Hg6S5Se (P31m)

This crystal was modelled from Cd6S5Se (P31m; itself made from CdS by substitution) by replacing Cd by Hg.

r2SCAN: meta-GGA DFT (our DFT code), gave the structure
PBEsol: plane-wave DFT (our DFT code), relaxed for itself

Computing times, on virtual CPUs of a shared AMD EPYC server
Method | k-points | One run
r2SCAN (our DFT code) | 4×4×4 | 83 s on 1 CPU
PBEsol (our DFT code) | 4×4×4 | 39 s on 1 CPU
mBEEF (VASP) | 4×4×4 | not given
HSE06 (VASP) | 2×2×2 | not given
HSE12 (VASP) | 2×2×2 | not given
One run is the wall time to compute the 12-atom cell from scratch, at fixed geometry with those k-points, plus any analysis of its bands, orbitals and charges, which differs between methods.

The formation energy's elemental references include the S8 molecule. For the thermal conductivity, force constants were fitted to randomly displaced supercells, with k-meshes of their own, for the phonons' Boltzmann equation with three-phonon, four-phonon and isotope scattering. The crystal is perfect, ordered and at its 0 K volume, and conduction and scattering by electrons are left out. With PBEsol, half of about 90 measured crystals came within a fifth and nine in ten within a factor of 1.7, not counting the softest and most anharmonic, for which no value is given. Heat that tunnels between modes is added, by Wigner's formula. Where a gap was too narrow for Born charges, long-range dipole forces are left out, which in tests changed a value by up to about 10%. Where vibrations are sensitive to thermal motion, as here, PBEsol has typically come out a sixth too low. A random alloy can conduct several times less than an ordered one, and tens of times less if its masses differ widely.

The crystal is trigonal (P31m). Its primitive cell in POSCAR format:
Hg6S5Se
1.0
7.3135 0 0
-3.6567 6.3337 0
0 0 6.8958
S Se Hg
5 1 6
Direct
0 0.6633 0.8774
0.3367 0.3367 0.8774
0.3333 0.6667 0.3762
0.6633 0 0.8774
0.6667 0.3333 0.3762
0 0 0.3746
0 0.6569 0.5042
0 0 0.985
0.3431 0.3431 0.5042
0.3333 0.6667 0.0027
0.6569 0 0.5042
0.6667 0.3333 0.0027

Property | r2SCAN | PBEsol
Formation energy (eV/atom) | −0.229 | −0.198
Volume per atom (Å³) | 26.62 | 25.92
Mean lattice thermal conductivity at 300 K (W/(m K)) | n/a | 1.1

It has no band gap in r2SCAN. The hybrid HSE12 in the program VASP disagrees on the band gap, giving 0.67 eV. The hybrid HSE06 in the program VASP disagrees on the band gap, giving 0.37 eV.

At 0 K, r2SCAN finds no imaginary vibration at the zone centre.